Relaxed structures: La2TaNbO8

In La2TaNbO8, one La atom in 4 (site 1 of 2) was replaced by Sr or Y. All runs used one cell of 24 atoms, in which the atoms and the lattice relaxed.

Sr substituting for La (site 1 of 2) in La2TaNbO8 (C2), 1 in 4, spin-polarized, relaxed in r2SCAN (VASP):
24
Lattice="0.2507 -5.7549 3.976 0.2507 5.7549 3.976 -7.3176 0 -0.1881" pbc="T T T"
O -3.539 -0.311 1.624
O -3.994 2.341 1.595
Ta -5.371 1.115 1.841
La -1.727 1.51 1.951
O 0.066 -0.371 2.202
O -6.764 2.338 2.171
O -5.719 -2.364 3.441
O -5.217 0.368 3.613
O -2.013 3.418 3.571
O -1.471 -5.376 3.735
Sr -3.408 -1.522 3.882
Nb -3.408 4.605 3.882
O -5.346 -5.376 4.029
Nb 0.251 -1.154 3.976
La 0.251 4.243 3.976
O -1.599 0.368 4.151
O -4.803 3.418 4.193
O -1.098 -2.364 4.322
O -6.882 -0.371 5.562
O -0.053 2.338 5.593
La -5.089 1.51 5.813
Ta -1.446 1.115 5.923
O -3.278 -0.311 6.14
O -2.822 2.341 6.169

Sr substituting for La (site 1 of 2) in La2TaNbO8 (C2), 1 in 4, spin-polarized, relaxed in PBEsol (VASP):
24
Lattice="0.2563 -5.706 3.9681 0.2563 5.706 3.9681 -7.2319 0 -0.2035" pbc="T T T"
O -3.514 -0.303 1.641
O -3.946 2.328 1.586
Ta -5.31 1.076 1.831
La -1.706 1.508 1.942
O 0.102 -0.355 2.175
O -6.687 2.328 2.154
O -5.642 -2.349 3.415
O -5.171 0.36 3.622
O -1.984 3.384 3.558
O -1.48 -5.348 3.745
Sr -3.36 -1.515 3.866
Nb -3.36 4.599 3.866
O -5.239 -5.348 3.988
Nb 0.256 -1.124 3.968
La 0.256 4.196 3.968
O -1.548 0.36 4.11
O -4.735 3.384 4.175
O -1.077 -2.349 4.318
O -6.821 -0.355 5.558
O -0.032 2.328 5.579
La -5.013 1.508 5.79
Ta -1.409 1.076 5.902
O -3.205 -0.303 6.092
O -2.773 2.328 6.147

Y substituting for La (site 1 of 2) in La2TaNbO8 (C2), 1 in 4, relaxed in r2SCAN (VASP):
24
Lattice="0.2094 -5.6794 3.9332 0.2094 5.6794 3.9332 -7.2366 0 -0.1158" pbc="T T T"
O -3.436 -0.413 1.723
Ta -5.297 1.139 1.89
La -1.729 1.485 1.933
O 0.073 -0.334 2.217
O -6.702 2.341 2.182
O -3.085 -3.315 2.335
O -5.575 -2.285 3.523
O -5.023 0.37 3.639
O -2.028 3.324 3.574
O -1.541 -5.338 3.682
Y -3.409 -1.475 3.875
Nb 0.209 -1.179 3.933
La 0.209 4.186 3.933
Nb -3.409 4.518 3.875
O -5.277 -5.338 4.069
O -1.795 0.37 4.112
O -1.243 -2.285 4.227
O -4.79 3.324 4.176
O -3.733 -3.315 5.416
O -6.891 -0.334 5.534
O -0.116 2.341 5.569
La -5.089 1.485 5.817
Ta -1.521 1.139 5.86
O -3.382 -0.413 6.027

Y substituting for La (site 1 of 2) in La2TaNbO8 (C2), 1 in 4, relaxed in PBEsol (VASP):
24
Lattice="0.2169 -5.6274 3.9313 0.2169 5.6274 3.9313 -7.1486 0 -0.1344" pbc="T T T"
O -3.425 -0.392 1.735
Ta -5.228 1.096 1.877
La -1.7 1.481 1.926
O 0.106 -0.323 2.188
O -6.617 2.327 2.167
O -3.041 -3.277 2.331
O -5.501 -2.271 3.509
O -1.995 3.288 3.566
O -1.539 -5.298 3.702
O -4.988 0.352 3.652
Y -3.357 -1.475 3.864
Nb 0.217 -1.137 3.931
La 0.217 4.136 3.931
Nb -3.357 4.507 3.864
O -5.176 -5.298 4.026
O -1.727 0.352 4.077
O -1.214 -2.271 4.22
O -4.719 3.288 4.163
O -3.673 -3.277 5.398
O -6.821 -0.323 5.54
O -0.098 2.327 5.561
La -5.015 1.481 5.802
Ta -1.487 1.096 5.852
O -3.29 -0.392 5.993
